Relaxed structures: ZnGaAlSe4

Hydrostatic pressure was applied to ZnGaAlSe4. The atoms and the lattice relaxed at each pressure.

ZnGaAlSe4 (I-4), relaxed in r2SCAN (our DFT code):
{"group": "I-4", "cell": {"a": 5.568, "c": 10.935}, "sites": [["Al", "2b", 0, 0, 0.5], ["Ga", "2d", 0, 0.5, 0.75], ["Se", "8g", 0.2362, 0.2541, 0.3691], ["Zn", "2a", 0, 0, 0]]}

ZnGaAlSe4 (I-4), relaxed in LDA (VASP):
{"group": "I-4", "cell": {"a": 5.445, "c": 10.791}, "sites": [["Al", "2b", 0, 0, 0.5], ["Ga", "2d", 0, 0.5, 0.75], ["Se", "8g", 0.2306, 0.2639, 0.3661], ["Zn", "2a", 0, 0, 0]]}

ZnGaAlSe4 (I-4), relaxed in LAK (VASP):
{"group": "I-4", "cell": {"a": 5.647, "c": 11.08}, "sites": [["Al", "2b", 0, 0, 0.5], ["Ga", "2d", 0, 0.5, 0.75], ["Se", "8g", 0.2366, 0.2501, 0.3704], ["Zn", "2a", 0, 0, 0]]}

ZnGaAlSe4 (I-4), at 0.5 GPa, relaxed in r2SCAN (our DFT code):
{"group": "I-4", "cell": {"a": 5.545, "c": 10.903}, "sites": [["Al", "2b", 0, 0, 0.5], ["Ga", "2d", 0, 0.5, 0.75], ["Se", "8g", 0.2352, 0.2554, 0.3687], ["Zn", "2a", 0, 0, 0]]}

ZnGaAlSe4 (I-4), at 0.5 GPa, relaxed in PBEsol (our DFT code):
{"group": "I-4", "cell": {"a": 5.481, "c": 10.848}, "sites": [["Al", "2b", 0, 0, 0.5], ["Ga", "2d", 0, 0.5, 0.75], ["Se", "8g", 0.2304, 0.2628, 0.3664], ["Zn", "2a", 0, 0, 0]]}

ZnGaAlSe4 (I-4), at 0.5 GPa, relaxed in LDA (VASP):
{"group": "I-4", "cell": {"a": 5.425, "c": 10.761}, "sites": [["Al", "2b", 0, 0, 0.5], ["Ga", "2d", 0, 0.5, 0.75], ["Se", "8g", 0.2295, 0.2651, 0.3657], ["Zn", "2a", 0, 0, 0]]}

ZnGaAlSe4 (I-4), at 1 GPa, relaxed in r2SCAN (our DFT code):
{"group": "I-4", "cell": {"a": 5.524, "c": 10.872}, "sites": [["Al", "2b", 0, 0, 0.5], ["Ga", "2d", 0, 0.5, 0.75], ["Se", "8g", 0.2342, 0.2566, 0.3682], ["Zn", "2a", 0, 0, 0]]}

ZnGaAlSe4 (I-4), at 1 GPa, relaxed in PBEsol (our DFT code):
{"group": "I-4", "cell": {"a": 5.459, "c": 10.817}, "sites": [["Al", "2b", 0, 0, 0.5], ["Ga", "2d", 0, 0.5, 0.75], ["Se", "8g", 0.2293, 0.2641, 0.3659], ["Zn", "2a", 0, 0, 0]]}

ZnGaAlSe4 (I-4), at 1 GPa, relaxed in LDA (VASP):
{"group": "I-4", "cell": {"a": 5.405, "c": 10.732}, "sites": [["Al", "2b", 0, 0, 0.5], ["Ga", "2d", 0, 0.5, 0.75], ["Se", "8g", 0.2284, 0.2663, 0.3653], ["Zn", "2a", 0, 0, 0]]}

ZnGaAlSe4 (I-4), at 2 GPa, relaxed in r2SCAN (our DFT code):
{"group": "I-4", "cell": {"a": 5.484, "c": 10.815}, "sites": [["Al", "2b", 0, 0, 0.5], ["Ga", "2d", 0, 0.5, 0.75], ["Se", "8g", 0.2323, 0.2589, 0.3675], ["Zn", "2a", 0, 0, 0]]}

ZnGaAlSe4 (I-4), at 2 GPa, relaxed in PBEsol (our DFT code):
{"group": "I-4", "cell": {"a": 5.419, "c": 10.759}, "sites": [["Al", "2b", 0, 0, 0.5], ["Ga", "2d", 0, 0.5, 0.75], ["Se", "8g", 0.2272, 0.2665, 0.3651], ["Zn", "2a", 0, 0, 0]]}

ZnGaAlSe4 (I-4), at 2 GPa, relaxed in LDA (VASP):
{"group": "I-4", "cell": {"a": 5.369, "c": 10.679}, "sites": [["Al", "2b", 0, 0, 0.5], ["Ga", "2d", 0, 0.5, 0.75], ["Se", "8g", 0.2266, 0.2684, 0.3646], ["Zn", "2a", 0, 0, 0]]}

ZnGaAlSe4 (I-4), at 2 GPa, relaxed in LAK (VASP):
{"group": "I-4", "cell": {"a": 5.559, "c": 10.958}, "sites": [["Al", "2b", 0, 0, 0.5], ["Ga", "2d", 0, 0.5, 0.75], ["Se", "8g", 0.2327, 0.2548, 0.3688], ["Zn", "2a", 0, 0, 0]]}
